Relaxed structures: Sr3Ca2Al5Sn

One point defect at a time was put into Sr3Ca2Al5Sn: Ca vacancy; Sr vacancy (5-fold site); H interstitial. The perfect cell has 33 atoms. Its lattice was held, and the atoms relaxed.

Sr3Ca2Al5Sn (P-6m2), relaxed in PBEsol (VASP):
{"group": "P-6m2", "cell": {"a": 5.69, "c": 10.534}, "sites": [["Al", "2g", 0, 0, 0.3001], ["Al", "3k", 0.3436, 0.1718, 0.5], ["Ca", "2i", "2/3", "1/3", 0.1923], ["Sn", "1c", "1/3", "2/3", 0], ["Sr", "1a", 0, 0, 0], ["Sr", "2h", "1/3", "2/3", 0.3229]]}

A neutral Ca vacancy in Sr3Ca2Al5Sn (P-6m2), 33-atom cell, relaxed in r2SCAN (VASP):
{"group": "P31m", "cell": {"a": 9.947, "c": 10.652}, "sites": [["Al", "3c", 0, 0.6522, 0.6908], ["Al", "3c", 0, 0.669, 0.3002], ["Al", "3c", 0, 0.8356, 0.5012], ["Al", "6d", 0.1717, 0.6649, 0.4957], ["Ca", "1a", 0, 0, 0.2296], ["Ca", "2b", "1/3", "2/3", 0.1754], ["Ca", "2b", "1/3", "2/3", 0.8141], ["Sn", "3c", 0, 0.3717, 0.0072], ["Sr", "3c", 0, 0.3137, 0.6876], ["Sr", "3c", 0, 0.3356, 0.3243], ["Sr", "3c", 0, 0.7062, 0.9924]]}

A neutral Ca vacancy in Sr3Ca2Al5Sn (P-6m2), 33-atom cell, relaxed in PBEsol (VASP):
{"group": "P31m", "cell": {"a": 9.856, "c": 10.534}, "sites": [["Al", "3c", 0, 0.6513, 0.3053], ["Al", "3c", 0, 0.6679, 0.704], ["Al", "3c", 0, 0.8356, 0.4987], ["Al", "6d", 0.1716, 0.6647, 0.5042], ["Ca", "1a", 0, 0, 0.7698], ["Ca", "2b", "1/3", "2/3", 0.1848], ["Ca", "2b", "1/3", "2/3", 0.824], ["Sn", "3c", 0, 0.3754, 0.9928], ["Sr", "3c", 0, 0.3146, 0.3132], ["Sr", "3c", 0, 0.3354, 0.6755], ["Sr", "3c", 0, 0.7106, 0.0081]]}

A neutral Sr vacancy (5-fold site) in Sr3Ca2Al5Sn (P-6m2), 33-atom cell, relaxed in r2SCAN (VASP):
{"group": "P-62m", "cell": {"a": 9.947, "c": 10.652}, "sites": [["Al", "2e", 0, 0, 0.3091], ["Al", "3g", 0, 0.1787, 0.5], ["Al", "4h", "1/3", "2/3", 0.3013], ["Al", "6k", 0.1652, 0.4966, 0.5], ["Ca", "6i", 0, 0.3086, 0.1792], ["Sn", "3f", 0, 0.6909, 0], ["Sr", "2c", "1/3", "2/3", 0], ["Sr", "6i", 0, 0.6578, 0.322]]}

A neutral Sr vacancy (5-fold site) in Sr3Ca2Al5Sn (P-6m2), 33-atom cell, relaxed in PBEsol (VASP):
{"group": "P-62m", "cell": {"a": 9.856, "c": 10.534}, "sites": [["Al", "2e", 0, 0, 0.2964], ["Al", "3g", 0, 0.1732, 0.5], ["Al", "4h", "1/3", "2/3", 0.2988], ["Al", "6k", 0.1633, 0.4947, 0.5], ["Ca", "6i", 0, 0.3148, 0.1814], ["Sn", "3f", 0, 0.6911, 0], ["Sr", "2c", "1/3", "2/3", 0], ["Sr", "6i", 0, 0.6599, 0.3226]]}

A neutral H interstitial in Sr3Ca2Al5Sn (P-6m2), 33-atom cell, relaxed in r2SCAN (VASP):
{"group": "P-62m", "cell": {"a": 9.947, "c": 10.652}, "sites": [["Al", "3g", 0, 0.8387, 0.5], ["Al", "6i", 0, 0.6709, 0.3032], ["Al", "6k", 0.1721, 0.6679, 0.5], ["Ca", "2e", 0, 0, 0.2242], ["Ca", "4h", "1/3", "2/3", 0.1726], ["H", "1a", 0, 0, 0], ["Sn", "3f", 0, 0.3836, 0], ["Sr", "3f", 0, 0.7217, 0], ["Sr", "6i", 0, 0.3399, 0.3227]]}

A neutral H interstitial in Sr3Ca2Al5Sn (P-6m2), 33-atom cell, relaxed in PBEsol (VASP):
{"group": "Amm2", "cell": {"a": 10.534, "b": 17.071, "c": 9.856}, "sites": [["Al", "2b", 0.5, 0, 0.4913], ["Al", "4c", 0.2994, 0, 0.6605], ["Al", "4e", 0.5, 0.081, 0.2483], ["Al", "4e", 0.5, 0.086, 0.7479], ["Al", "4e", 0.5, 0.1663, 0.9909], ["Al", "4e", 0.5, 0.2477, 0.7491], ["Al", "8f", 0.2994, 0.1656, 0.1637], ["Ca", "4c", 0.2232, 0, 0.3293], ["Ca", "8f", 0.1743, 0.1667, 0.8293], ["H", "2a", 0, 0, 0.3293], ["Sn", "2a", 0, 0, 0.9466], ["Sn", "4d", 0, 0.1914, 0.5208], ["Sr", "2a", 0, 0, 0.6076], ["Sr", "4c", 0.3228, 0, 0.9905], ["Sr", "4d", 0, 0.1391, 0.1902], ["Sr", "8f", 0.3228, 0.1694, 0.4987]]}
